Computed properties of MgLa4Ga (P4/mmm)

MgLa4Ga was built from MgLa4Zn (P4/mmm) by replacing Zn by Ga.

The geometry is from r2SCAN (500 eV cutoff) under symmetry constraints. Values from PBEsol follow a separate relaxation.

Computing times, on virtual CPUs of a shared AMD EPYC server
Method | k-points | One run
r2SCAN | 9×9×3 | 31 s on 1 CPU
PBEsol | 9×9×3 | 17 s on 1 CPU
r2SCAN+D4 | 9×9×3 | 26 s on 1 CPU
HSE06 | 7×7×3 | 32 s on 4 CPUs
One run is the wall time to compute the 6-atom cell from scratch, at fixed geometry with those k-points, plus any analysis of its bands, orbitals and charges, which differs between methods.

The plasma energy is the unscreened one, from the bands' slopes on the Fermi surface, which was sampled on a fine grid of its own, and not on the k-mesh. It is not the plasmon's energy, which is shifted by transitions between bands. Among metals that have been measured, Drude fits to optical data mostly come within 10% of such values for simple and noble metals. They are up to about 40% lower for transition metals and their compounds, and lower still for strongly correlated ones. The mean over directions is a root mean square, and can be far from the value in any one direction: here the values in the basal plane and along c differ by a factor of up to 2.0. The product ρλ of resistivity and mean free path follows from the Fermi surface alone, which was sampled on a fine grid of its own, and not on the k-mesh. It assumes one mean free path λ for all electrons, and gives neither ρ nor λ by itself. The smaller it is, the less resistivity a thin film's or wire's surfaces add. As a guide to real films it is rough: among metals that have been measured, fits to resistivity against thickness match it for some, and are larger for most, at times tenfold. The mean over directions is a harmonic one, and can be far from the value in any one direction: here the values in the basal plane and along c differ by a factor of up to 3.1.

Tetragonal, P4/mmm (No. 123), with a = 3.980 Å, c = 11.914 Å
Mg 1a (0, 0, 0)
Ga 1d (1/2, 1/2, 1/2)
La 2g (0, 0, 0.3645), 2h (1/2, 1/2, 0.1623)

At 0 K, PBEsol finds it unstable against strain.

Method | Formation energy (eV/atom) | Volume per atom (Å³) | Drude plasma energy (mean over directions), in eV | Resistivity times mean free path, ρλ (mean over directions), in 10⁻¹⁶ Ω m²
r2SCAN | −0.229 | 31.45 | 3.62 | 13.7
PBEsol | −0.198 | 29.44 | 3.62 | 13.8

It has no band gap in r2SCAN, and the states at the Fermi level are mainly La d. It has none in HSE06 either.